Sc3In2AlN6 (P-3m1)

The starting structure is that of ScN (Fm-3m), with 1/3 of the Sc replaced by In and 1/6 of the Sc replaced by Al in one ordered arrangement.

How was it computed?
We optimised the atoms and lattice with plane-wave r2SCAN in our DFT code, keeping the symmetry. We then ran the hybrid HSE06 (VASP) on the result.

Computing times, on virtual CPUs of a shared AMD EPYC server
Method | k-points | One run
r2SCAN (our DFT code) | 9×9×2 | 37 s on 1 CPU
r2SCAN+rVV10 (our DFT code) | 9×9×2 | 16 s on 1 CPU
TASK (VASP) | 9×9×2 | not given
HISS (our DFT code) | 5×5×1 | 36 s on 1 CPU
HSE06 (VASP) | 5×5×1 | not given
One run is the wall time to compute the 12-atom cell from scratch, at fixed geometry with those k-points, plus any analysis of its bands, orbitals and charges, which differs between methods.

For the thermal conductivity, force constants were fitted to randomly displaced supercells, with k-meshes of their own, for the phonons' Boltzmann equation with three-phonon, four-phonon and isotope scattering. The crystal is perfect, ordered and at its 0 K volume, and conduction and scattering by electrons are left out. With r2SCAN or PBEsol, half of about 90 measured crystals came within a fifth and nine in ten within a factor of 2, not counting the softest and most anharmonic, for which no value is given. Heat that tunnels between modes is added, by Wigner's formula. A random alloy can conduct several times less than an ordered one, and tens of times less if its masses differ widely. A learned potential lacks long-range dipole forces, and is typically 10 to 25% from DFT.

Where are the atoms?
data_Sc3In2AlN6
_symmetry_space_group_name_H-M 'P-3m1'
_symmetry_Int_Tables_number 164
_cell_length_a 3.187
_cell_length_b 3.187
_cell_length_c 15.393
_cell_angle_alpha 90
_cell_angle_beta 90
_cell_angle_gamma 120
loop_
_atom_site_label
_atom_site_fract_x
_atom_site_fract_y
_atom_site_fract_z
N1 0 0 0.2389
N2 0.3333 0.6667 0.4181
N3 0.6667 0.3333 0.073
Al1 0 0 0
Sc1 0.3333 0.6667 0.1571
Sc2 0 0 0.5
In1 0.6667 0.3333 0.3285

What does the calculation predict?
Property | r2SCAN | HSE06
Band gap (eV) | 1.92 | 2.70
Formation energy (eV/atom) | −1.228 | n/a
Volume per atom (Å³) | 11.28 | n/a
Mean lattice thermal conductivity at 300 K (W/(m K)) | 7.90 | n/a

In r2SCAN the gap is indirect; the valence edge is mainly N p; the conduction edge is mainly Sc d.

What is known of its stability?
At 0 K, r2SCAN finds no imaginary vibration at the zone centre.